TiW2NbC2 (Pm)

TiW2NbC2 was modelled from TiTa2NbC2 (Pm; itself made from Ta2C by substitution) by replacing Ta by W.

Method
r2SCAN: meta-GGA DFT (our DFT code), gave the structure
HSE06: hybrid DFT (our DFT code), relaxed for itself

Computing times, on virtual CPUs of a shared AMD EPYC server
Method | k-points | One run
r2SCAN (our DFT code) | 8×13×8 | 95 s on 1 CPU
r2SCAN+rVV10 (our DFT code) | 8×13×8 | 75 s on 1 CPU
TM (VASP) | 8×13×8 | not given
HSE06 (our DFT code) | 7×11×7 | 91 s on 4 CPUs
HISS (our DFT code) | 7×11×7 | 1.7 min on 4 CPUs
One run is the wall time to compute the 6-atom cell from scratch, at fixed geometry with those k-points, plus any analysis of its bands, orbitals and charges, which differs between methods.

The formation energy's elemental references include diamond-cubic C. The plasma energy is the unscreened one, from the bands' slopes on the Fermi surface, which was sampled on a fine grid of its own, and not on the k-mesh. It is not the plasmon's energy, which is shifted by transitions between bands. Among metals that have been measured, Drude fits to optical data mostly come within 10% of such values for simple and noble metals. They are up to about 40% lower for transition metals and their compounds, and lower still for strongly correlated ones. The mean over directions is a root mean square. Spin-orbit coupling can matter with W: in tests on metals with 5d elements, it lowered the plasma energy by 5% typically and 17% at most. The resistivity is only the part that phonons cause in a perfect, ordered crystal, by the Boltzmann equation with harmonic phonons and no thermal expansion. In tests, half of 74 compounds measured 1.1 to 2 times r2SCAN's value, or 1.2 to 2.1 times PBEsol's, in part from their defects. A quarter measured more, carbides often several times as much, and a few about a third less than was computed. Spin-orbit coupling is left out, and can matter with W: in tests with Ta, W, Re, Ir and Pt, leaving it out put the resistivity 4 to 36% low. The mean over directions is the inverse of the mean conductivity, and is near a polycrystal's value. HSE06 tends to make a metal's bands too wide and its moments too large, so a GGA is often nearer to measurement.

Properties
Formation energy (eV/atom): r2SCAN gives −0.463, HSE06 gives −0.474
Volume per atom (Å³): r2SCAN gives 12.87, HSE06 gives 12.71
Resistivity from phonons at 300 K (mean over directions), in μΩ cm: r2SCAN gives 22.5
Drude plasma energy (mean over directions), in eV: r2SCAN gives 4.10

It has no band gap in r2SCAN, and the states at the Fermi level are mainly W d, Ti d and Nb d. It has none in HSE06 or HISS either.

Stability
At 0 K, r2SCAN finds no imaginary vibration in a supercell of 144 atoms.

Structure
Monoclinic, Pm (No. 6), with a = 4.774 Å, b = 3.063 Å, c = 5.280 Å, β = 90.2°
C 1b (0.002, 1/2, 0.004), 1a (0.006, 0, 0.497)
Ti 1b (0.258, 1/2, 0.330)
Nb 1b (0.735, 1/2, 0.669)
W 1a (0.242, 0, 0.830), 1a (0.757, 0, 0.170)